Relaxed structures: ZrZn2

In ZrZn2, every Zr atom was replaced by Mg, Nb or Hf. Each began in the structure of ZrZn2, and the atoms and the lattice relaxed within its symmetry.

ZrZn2 (Fd-3m), relaxed in MS2 (VASP):
{"group": "Fd-3m", "origin": 2, "cell": {"a": 7.297}, "sites": [["Zn", "16c", 0, 0, 0], ["Zr", "8b", 0.125, 0.125, 0.625]]}

NbZn2 (Fd-3m), relaxed in r2SCAN (our DFT code):
{"group": "Fd-3m", "origin": 2, "cell": {"a": 7.07}, "sites": [["Nb", "8b", 0.125, 0.125, 0.625], ["Zn", "16c", 0, 0, 0]]}

NbZn2 (Fd-3m), relaxed in MS2 (VASP):
{"group": "Fd-3m", "origin": 2, "cell": {"a": 7.027}, "sites": [["Nb", "8b", 0.125, 0.125, 0.625], ["Zn", "16c", 0, 0, 0]]}

NbZn2 (Fd-3m), held on the lattice of ZrZn2, relaxed in r2SCAN (our DFT code):
{"group": "Fd-3m", "origin": 2, "cell": {"a": 7.342}, "sites": [["Nb", "8b", 0.125, 0.125, 0.625], ["Zn", "16c", 0, 0, 0]]}

NbZn2 (Fd-3m), held on the lattice of ZrZn2, relaxed in PBE (VASP):
{"group": "Fd-3m", "origin": 2, "cell": {"a": 7.403}, "sites": [["Nb", "8b", 0.125, 0.125, 0.625], ["Zn", "16c", 0, 0, 0]]}
